Relaxed structures: BAs

In BAs, a fraction x of the B atoms was replaced by Ga. Every composition used one cell of 12 atoms with 6 of these sites, and the atoms and the lattice relaxed.

GaB2As3 (Cmc21), relaxed in PBEsol (GPAW):
{"group": "Cmc2_1", "cell": {"a": 10.712, "b": 6.19, "c": 5.869}, "sites": [["As", "4a", 0, 0.2848, 0.9094], ["As", "8b", 0.1873, 0.1527, 0.3586], ["B", "8b", 0.1725, 0.1552, 0.9992], ["Ga", "4a", 0, 0.3311, 0.5001]]}

Ga2BAs3 (Cmc21), relaxed in PBEsol (GPAW):
{"group": "Cmc2_1", "cell": {"a": 11.383, "b": 6.567, "c": 6.212}, "sites": [["As", "4a", 0, 0.3654, 0.3398], ["As", "8b", 0.1478, 0.1945, 0.8937], ["B", "4a", 0, 0.3528, 0.9962], ["Ga", "8b", 0.1606, 0.1653, 0.5008]]}

Ga5BAs6 (P31m), relaxed in PBEsol (GPAW):
{"group": "P31m", "cell": {"a": 6.751, "c": 6.429}, "sites": [["As", "1a", 0, 0, 0.6747], ["As", "2b", "1/3", "2/3", 0.6162], ["As", "3c", 0, 0.7063, 0.1153], ["B", "1a", 0, 0, 0.0032], ["Ga", "2b", "1/3", "2/3", 0.9984], ["Ga", "3c", 0, 0.6811, 0.499]]}
